Relaxed structures: TaMo3Ge7Si

One point defect at a time was put into TaMo3Ge7Si: Ge vacancy (next to 5 Ge and 5 Mo); Mo-on-Ge antisite (next to 4 Ge, 3 Mo and 1 Ta). The perfect cell has 24 atoms. Its lattice was held, and the atoms relaxed.

A neutral Ge vacancy (next to 5 Ge and 5 Mo) in TaMo3Ge7Si (Pm), 24-atom cell, relaxed in r2SCAN:
23
Lattice="0 6.8822 0 6.3607 3.4411 0.0107 -0.0143 3.4411 -8.6393" pbc="T T T"
Ge 0.807 5.162 -8.279
Ge 0.822 8.603 -8.35
Ge 2.724 6.871 -7.554
Ge 2.724 10.335 -7.554
Mo 4.709 8.603 -7.143
Mo 4.738 12.044 -7.121
Ta 1.629 5.162 -5.783
Ta 1.605 8.603 -5.796
Ge 5.852 6.881 -5.432
Ge 5.852 10.325 -5.432
Si 4.075 5.162 -4.605
Si 4.073 8.603 -4.645
Ge 2.426 3.44 -3.896
Ge 2.426 6.884 -3.896
Ge 0.486 5.162 -3.197
Ge 0.413 1.721 -3.143
Mo 4.816 6.93 -2.859
Mo 4.816 10.276 -2.859
Mo 1.568 3.401 -1.476
Mo 1.568 6.922 -1.476
Ge 3.594 8.603 -1.15
Ge 5.432 3.487 -0.379
Ge 5.432 6.836 -0.379

A neutral Ge vacancy (next to 5 Ge and 5 Mo) in TaMo3Ge7Si (Pm), 24-atom cell, relaxed in PBEsol:
23
Lattice="0 6.8352 0 6.3309 3.4176 0.0102 -0.0136 3.4176 -8.6123" pbc="T T T"
Ge 0.8 8.544 -8.324
Ge 0.811 5.126 -8.25
Ge 2.729 6.832 -7.537
Ge 2.729 10.256 -7.537
Mo 4.704 8.544 -7.093
Mo 4.723 11.962 -7.093
Ta 1.625 5.126 -5.771
Ta 1.607 8.544 -5.784
Ge 5.845 6.832 -5.416
Ge 5.845 10.256 -5.416
Si 4.058 5.126 -4.6
Si 4.061 8.544 -4.625
Ge 2.407 3.416 -3.882
Ge 2.407 6.837 -3.882
Ge 0.467 5.126 -3.182
Ge 0.406 1.709 -3.127
Mo 4.787 6.87 -2.845
Mo 4.787 10.218 -2.845
Mo 1.558 3.385 -1.476
Mo 1.558 6.868 -1.476
Ge 3.563 8.544 -1.169
Ge 5.386 3.481 -0.381
Ge 5.386 6.772 -0.381

A neutral Mo-on-Ge antisite (next to 4 Ge, 3 Mo and 1 Ta) in TaMo3Ge7Si (Pm), 24-atom cell, relaxed in r2SCAN:
24
Lattice="0 6.8822 0 6.3607 3.4411 0.0107 -0.0143 3.4411 -8.6393" pbc="T T T"
Mo 1.336 5.162 -8.536
Ge 0.753 8.603 -8.229
Ge 2.765 6.996 -7.396
Ge 2.765 10.209 -7.396
Mo 4.657 12.044 -7.163
Mo 4.764 8.603 -7.142
Ta 1.527 5.162 -5.827
Ta 1.532 8.603 -5.719
Ge 5.818 6.881 -5.429
Ge 5.818 10.325 -5.429
Si 4.002 5.162 -4.67
Si 4.01 8.603 -4.634
Ge 2.357 3.453 -3.946
Ge 2.357 6.87 -3.946
Ge 0.316 5.162 -3.284
Ge 0.389 1.721 -3.149
Mo 4.723 6.875 -2.848
Mo 4.723 10.33 -2.848
Mo 1.569 3.59 -1.509
Mo 1.569 6.734 -1.509
Ge 3.65 8.603 -1.198
Ge 3.621 5.162 -1.085
Ge 5.569 3.525 -0.325
Ge 5.569 6.798 -0.325

A neutral Mo-on-Ge antisite (next to 4 Ge, 3 Mo and 1 Ta) in TaMo3Ge7Si (Pm), 24-atom cell, relaxed in PBEsol:
24
Lattice="0 6.8352 0 6.3309 3.4176 0.0102 -0.0136 3.4176 -8.6123" pbc="T T T"
Mo 1.308 5.126 -8.503
Ge 0.759 8.544 -8.196
Ge 2.766 6.944 -7.374
Ge 2.766 10.144 -7.374
Mo 4.759 8.544 -7.119
Mo 4.647 11.962 -7.141
Ta 1.52 5.126 -5.817
Ta 1.528 8.544 -5.704
Ge 5.803 6.83 -5.412
Ge 5.803 10.258 -5.412
Si 3.988 5.126 -4.663
Si 3.995 8.544 -4.627
Ge 2.34 3.432 -3.928
Ge 2.34 6.821 -3.928
Ge 0.309 5.126 -3.266
Ge 0.382 1.709 -3.127
Mo 4.695 6.827 -2.837
Mo 4.695 10.261 -2.837
Mo 1.559 3.57 -1.505
Mo 1.559 6.683 -1.505
Ge 3.608 8.544 -1.202
Ge 3.597 5.126 -1.086
Ge 5.54 3.498 -0.332
Ge 5.54 6.755 -0.332
